Crystal record: CsMo2Se6 (Fd-3m)

This crystal was derived from CsW2O6 (Fd-3m) by replacing O by Se, then replacing W by Mo.

Structure relaxed by PBE in the program VASP. Relaxed separately: the machine-learned potential SevenNet-0.

Computing times, on virtual CPUs of a shared server
Method | k-points | One run
PBE (VASP) | 4×4×4 | 4 min on 2 CPUs
SevenNet-0 | n/a | under 1 s on 1 CPU
One run is the wall time to compute the 18-atom cell from scratch, at fixed geometry with those k-points, plus any analysis of its bands, orbitals and charges, which differs between methods.

A machine-learned potential finds that this structure, once disturbed, distorts and gains at least 59 meV per atom. The density of states is a broadened average over interpolated bands, and can be 20% or more from the value at the Fermi level itself.

The crystal is cubic (Fd-3m). Its primitive cell in POSCAR format:
CsMo2Se6
1.0
0 6.6451 6.6451
6.6451 0 6.6451
6.6451 6.6451 0
Se Cs Mo
12 2 4
Direct
0.5595 0.9405 0.5595
0.3095 0.6905 0.3095
0.5595 0.5595 0.9405
0.9405 0.5595 0.5595
0.5595 0.9405 0.9405
0.9405 0.9405 0.5595
0.9405 0.5595 0.9405
0.6905 0.3095 0.3095
0.3095 0.6905 0.6905
0.6905 0.3095 0.6905
0.3095 0.3095 0.6905
0.6905 0.6905 0.3095
0 0 0
0.25 0.25 0.25
0.125 0.625 0.625
0.625 0.625 0.625
0.625 0.125 0.625
0.625 0.625 0.125

At 0 K, SevenNet-0 finds it unstable, with imaginary vibration at the zone centre (down to 46i cm⁻¹).

Method | Formation energy (eV/atom) | Volume per atom (Å³) | Bulk modulus (GPa) | Density of states within 0.4 eV of E_F (states/eV per atom)
PBE | −0.279 | 32.60 | n/a | 0.82
SevenNet-0 | −0.399 | 31.37 | 35 | n/a

It has no band gap in PBE, and the states at the Fermi level are mainly Mo d and Se p.